Relaxed structures: MgCd2ZnO4

In MgCd2ZnO4, every O atom was replaced by S or Se. Each began in the structure of MgCd2ZnO4, and the atoms and the lattice relaxed within its symmetry.

MgCd2ZnS4 (P3m1), relaxed in PBEsol (VASP):
{"group": "P3m1", "cell": {"a": 4.005, "c": 13.152}, "sites": [["Cd", "1c", "2/3", "1/3", 0.2511], ["Cd", "1c", "2/3", "1/3", 0.7418], ["Mg", "1b", "1/3", "2/3", 0.0001], ["S", "1b", "1/3", "2/3", 0.3228], ["S", "1b", "1/3", "2/3", 0.8144], ["S", "1c", "2/3", "1/3", 0.0598], ["S", "1c", "2/3", "1/3", 0.5499], ["Zn", "1b", "1/3", "2/3", 0.4994]]}

MgCd2ZnSe4 (P3m1), relaxed in PBEsol (VASP):
{"group": "P3m1", "cell": {"a": 4.195, "c": 13.785}, "sites": [["Cd", "1c", "2/3", "1/3", 0.2512], ["Cd", "1c", "2/3", "1/3", 0.7418], ["Mg", "1b", "1/3", "2/3", 0], ["Se", "1b", "1/3", "2/3", 0.322], ["Se", "1b", "1/3", "2/3", 0.8135], ["Se", "1c", "2/3", "1/3", 0.0606], ["Se", "1c", "2/3", "1/3", 0.5505], ["Zn", "1b", "1/3", "2/3", 0.4996]]}
